Computed properties of Co3Ni3Cu (P63/m)

The starting structure is a calculated one from the Alexandria database (agm005884201).

Method
The geometry is from r2SCAN (our DFT code, 500 eV cutoff) under symmetry constraints. Single-point runs followed with the hybrid HSE06 (our DFT code). Values from PBEsol (our DFT code) follow a separate relaxation.

Computing times, on virtual CPUs of a shared AMD EPYC server
Method | k-points | One run
r2SCAN (our DFT code) | 6×6×8 | 97 s on 2 CPUs
r2SCAN (VASP) | 6×6×8 | not given
PBEsol (our DFT code) | 6×6×8 | 1.9 min on 1 CPU
mBEEF (VASP) | 6×6×8 | not given
r2SCAN+rVV10 (our DFT code) | 6×6×8 | 85 s on 4 CPUs
HSE06 (our DFT code) | 6×6×8 | 1.9 min on 16 CPUs
PBEsol+DMFT (w2dynamics) | 8×6×6 | not given
One run is the wall time to compute the 14-atom cell from scratch, at fixed geometry with those k-points, plus any analysis of its bands, orbitals and charges, which differs between methods. DMFT's k-points and times are for primitive cells, which can have fewer atoms, and one run covers its bands and all the iterations of its loop.

r2SCAN tends to overstate a metal's moments. HSE06 tends to make a metal's bands too wide and its moments too large, so a GGA is often nearer to measurement. The density of states is a broadened average over interpolated bands, and can be 20% or more from the value at the Fermi level itself. The spins were started parallel, and another order may lie lower.

Properties
Property | r2SCAN | HSE06 | PBEsol
Formation energy (eV/atom) | 0.050 | n/a | 0.057
Spin moment per atom (μB) | 1.13 | 1.19 | 0.98
Volume per atom (Å³) | 10.76 | n/a | 10.53
Bulk modulus (GPa) | n/a | n/a | 225
Density of states within 0.4 eV of E_F (states/eV per atom) | 0.93 | 0.35 | 1.15

It has no band gap in r2SCAN, and the states at the Fermi level are mainly Ni d and Co d. It has none in HSE06 either. The force field EAM disagrees on the bulk modulus, giving 168 GPa. Dynamical mean-field theory (PBEsol+DMFT in w2dynamics; U = 7.3 eV and J = 0.88 eV on Co d; U = 8.5 eV and J = 0.93 eV on Ni d) describes the paramagnet at 600 K. Such results depend on U and J. The paramagnet is a metal whose quasiparticles are damped, so its mass enhancement is rough. It has a mass enhancement of 2.6 and unscreened d moments of up to 1.1 μB.

Stability
At 0 K, PBEsol finds no imaginary vibration at the zone centre. In r2SCAN it is unstable against its elements.

Structure
The crystal is hexagonal (P63/m). Its primitive cell in POSCAR format:
Co3Ni3Cu
1.0
6.5684 0 0
-3.2842 5.6884 0
0 0 4.0306
Co Ni Cu
6 6 2
Direct
0.4792 0.0966 0.25
0.5208 0.9034 0.75
0.3825 0.4792 0.75
0.6175 0.5208 0.25
0.9034 0.3825 0.25
0.0966 0.6175 0.75
0.0488 0.8129 0.25
0.9512 0.1871 0.75
0.2359 0.0488 0.75
0.7641 0.9512 0.25
0.1871 0.2359 0.25
0.8129 0.7641 0.75
0.3333 0.6667 0.25
0.6667 0.3333 0.75